Relaxed structures: Cu2O

Biaxial strain was applied to Cu2O in the (001) plane. Positive strain is tensile. The atoms and the rest of the lattice relaxed, so that the only stress is the imposed one.

Cu2O (Pn-3m), relaxed in MS2 (VASP):
{"group": "Pn-3m", "origin": 2, "cell": {"a": 4.246}, "sites": [["Cu", "4c", 0, 0, 0.5], ["O", "2a", 0.25, 0.25, 0.25]]}

Cu2O (Pn-3m), relaxed in PBEsol+D3(BJ) (SIESTA):
{"group": "Pn-3m", "origin": 2, "cell": {"a": 4.196}, "sites": [["Cu", "4c", 0, 0, 0.5], ["O", "2a", 0.25, 0.25, 0.25]]}

Cu2O (Pn-3m), -1.2% biaxial strain in the (001) plane, relaxed in r2SCAN (VASP):
{"group": "P4_2/nnm", "origin": 2, "cell": {"a": 4.206, "c": 4.348}, "sites": [["Cu", "4f", 0, 0, 0], ["O", "2b", 0.25, 0.75, 0.75]]}

Cu2O (Pn-3m), -1.2% biaxial strain in the (001) plane, relaxed in PBEsol (GPAW):
{"group": "P4_2/nnm", "origin": 2, "cell": {"a": 4.198, "c": 4.34}, "sites": [["Cu", "4f", 0, 0, 0], ["O", "2b", 0.25, 0.75, 0.75]]}

Cu2O (Pn-3m), -1.2% biaxial strain in the (001) plane, relaxed in LDA (VASP):
{"group": "P4_2/nnm", "origin": 2, "cell": {"a": 4.132, "c": 4.272}, "sites": [["Cu", "4f", 0, 0, 0], ["O", "2b", 0.25, 0.75, 0.75]]}

Cu2O (Pn-3m), -1.2% biaxial strain in the (001) plane, relaxed in MS2 (VASP):
{"group": "P4_2/nnm", "origin": 2, "cell": {"a": 4.195, "c": 4.358}, "sites": [["Cu", "4f", 0, 0, 0], ["O", "2b", 0.25, 0.75, 0.75]]}

Cu2O (Pn-3m), -1.2% biaxial strain in the (001) plane, relaxed in PBEsol+D3(BJ) (SIESTA):
{"group": "P4_2/nnm", "origin": 2, "cell": {"a": 4.146, "c": 4.292}, "sites": [["Cu", "4f", 0, 0, 0], ["O", "2b", 0.25, 0.75, 0.75]]}

Cu2O (Pn-3m), +1.2% biaxial strain in the (001) plane, relaxed in r2SCAN (VASP):
{"group": "P4_2/nnm", "origin": 2, "cell": {"a": 4.308, "c": 4.171}, "sites": [["Cu", "4f", 0, 0, 0], ["O", "2b", 0.25, 0.75, 0.75]]}

Cu2O (Pn-3m), +1.2% biaxial strain in the (001) plane, relaxed in PBEsol (GPAW):
{"group": "P4_2/nnm", "origin": 2, "cell": {"a": 4.3, "c": 4.157}, "sites": [["Cu", "4f", 0, 0, 0], ["O", "2b", 0.25, 0.75, 0.75]]}

Cu2O (Pn-3m), +1.2% biaxial strain in the (001) plane, relaxed in LDA (VASP):
{"group": "P4_2/nnm", "origin": 2, "cell": {"a": 4.232, "c": 4.091}, "sites": [["Cu", "4f", 0, 0, 0], ["O", "2b", 0.25, 0.75, 0.75]]}

Cu2O (Pn-3m), +1.2% biaxial strain in the (001) plane, relaxed in PBEsol+D3(BJ) (SIESTA):
{"group": "P4_2/nnm", "origin": 2, "cell": {"a": 4.246, "c": 4.097}, "sites": [["Cu", "4f", 0, 0, 0], ["O", "2b", 0.25, 0.75, 0.75]]}

Cu2O (Pn-3m), +2.4% biaxial strain in the (001) plane, relaxed in r2SCAN (VASP):
{"group": "P4_2/nnm", "origin": 2, "cell": {"a": 4.359, "c": 4.074}, "sites": [["Cu", "4f", 0, 0, 0], ["O", "2b", 0.25, 0.75, 0.75]]}

Cu2O (Pn-3m), +2.4% biaxial strain in the (001) plane, relaxed in LDA (VASP):
{"group": "P4_2/nnm", "origin": 2, "cell": {"a": 4.282, "c": 4.001}, "sites": [["Cu", "4f", 0, 0, 0], ["O", "2b", 0.25, 0.75, 0.75]]}

Cu2O (Pn-3m), +2.4% biaxial strain in the (001) plane, relaxed in MS2 (VASP):
{"group": "P4_2/nnm", "origin": 2, "cell": {"a": 4.348, "c": 4.061}, "sites": [["Cu", "4f", 0, 0, 0], ["O", "2b", 0.25, 0.75, 0.75]]}

Cu2O (Pn-3m), +2.4% biaxial strain in the (001) plane, relaxed in PBEsol+D3(BJ) (SIESTA):
{"group": "P4_2/nnm", "origin": 2, "cell": {"a": 4.297, "c": 3.994}, "sites": [["Cu", "4f", 0, 0, 0], ["O", "2b", 0.25, 0.75, 0.75]]}

Cu2O (Pn-3m), +2.4% biaxial strain in the (001) plane, other dimensions held, relaxed in r2SCAN (VASP):
{"group": "P4_2/nnm", "origin": 2, "cell": {"a": 4.359, "c": 4.257}, "sites": [["Cu", "4f", 0, 0, 0], ["O", "2b", 0.25, 0.75, 0.75]]}

Cu2O (Pn-3m), +2.4% biaxial strain in the (001) plane, other dimensions held, relaxed in LDA (VASP):
{"group": "P4_2/nnm", "origin": 2, "cell": {"a": 4.282, "c": 4.182}, "sites": [["Cu", "4f", 0, 0, 0], ["O", "2b", 0.25, 0.75, 0.75]]}

Cu2O (Pn-3m), +2.4% biaxial strain in the (001) plane, other dimensions held, relaxed in MS2 (VASP):
{"group": "P4_2/nnm", "origin": 2, "cell": {"a": 4.348, "c": 4.246}, "sites": [["Cu", "4f", 0, 0, 0], ["O", "2b", 0.25, 0.75, 0.75]]}

Cu2O (Pn-3m), +2.4% biaxial strain in the (001) plane, other dimensions held, relaxed in PBEsol+D3(BJ) (SIESTA):
{"group": "P4_2/nnm", "origin": 2, "cell": {"a": 4.297, "c": 4.196}, "sites": [["Cu", "4f", 0, 0, 0], ["O", "2b", 0.25, 0.75, 0.75]]}
